Computed properties of Sc4FeZn3 (P4/mmm)

The starting structure is a calculated one from the Alexandria database (agm005991121).

The geometry is from PBEsol (our DFT code, 420 eV cutoff) under symmetry constraints. Values from the hybrid HSE06 (our DFT code), the machine-learned potential PET-OMat-S and r2SCAN (our DFT code) follow a separate relaxation.

Computing times, on virtual CPUs of a shared AMD EPYC server
Method | k-points | One run
PBEsol (our DFT code) | 12×12×3 | 55 s on 1 CPU
r2SCAN (our DFT code) | 12×12×3 | 40 s on 1 CPU
MS1 (VASP) | 12×12×3 | not given
HSEsol (our DFT code) | 10×10×3 | 2.7 min on 6 CPUs
HSE06 (our DFT code) | 10×10×3 | 2.3 min on 6 CPUs
PET-OMat-S | n/a | under 1 s on 1 CPU
PBEsol+DMFT (w2dynamics) | 12×12×4 | not given
One run is the wall time to compute the 8-atom cell from scratch, at fixed geometry with those k-points, plus any analysis of its bands, orbitals and charges, which differs between methods. DMFT's k-points and times are for primitive cells, which can have fewer atoms, and one run covers its bands and all the iterations of its loop.

The properties listed below are for a state with no moment on Fe. HSE06 tends to make a metal's bands too wide and its moments too large, so a GGA is often nearer to measurement. The density of states is a broadened average over interpolated bands, and can be 20% or more from the value at the Fermi level itself.

The crystal is tetragonal, P4/mmm (No. 123), with a = 3.200 Å, c = 13.343 Å. Its sites are Sc 2g (0, 0, 0.1086), 2g (0, 0, 0.3710); Fe 1c (1/2, 1/2, 0); Zn 1d (1/2, 1/2, 1/2), 2h (1/2, 1/2, 0.2415).

Formation energy (eV/atom): PBEsol gives −0.324, HSE06 gives −0.224, PET-OMat-S gives −0.313, r2SCAN gives −0.290
Volume per atom (Å³): PBEsol gives 17.08, HSE06 gives 17.90, PET-OMat-S gives 17.91, r2SCAN gives 17.57
Bulk modulus (GPa): PBEsol gives 92, PET-OMat-S gives 76, r2SCAN gives 91
Density of states at E_F (states/eV per atom): PBEsol gives 0.78, HSE06 gives 0.50, r2SCAN gives 0.64
Shear modulus (GPa): PBEsol gives 46, PET-OMat-S gives 37, r2SCAN gives 53
Debye temperature from elasticity (K): PBEsol gives 383, PET-OMat-S gives 347, r2SCAN gives 409
Highest phonon at Γ (cm⁻¹): PBEsol gives 295, PET-OMat-S gives 286, r2SCAN gives 300

It has no band gap in PBEsol. It has none in HSEsol or HSE06 either. Dynamical mean-field theory (PBEsol+DMFT in w2dynamics; U = 6.6 eV and J = 0.82 eV on Fe d) describes the paramagnet at 600 K. Such results depend on U and J. The paramagnet is a Fermi liquid. It has a mass enhancement of 1.1 and no large unscreened d moment.

At 0 K, PBEsol finds no imaginary vibration at the zone centre.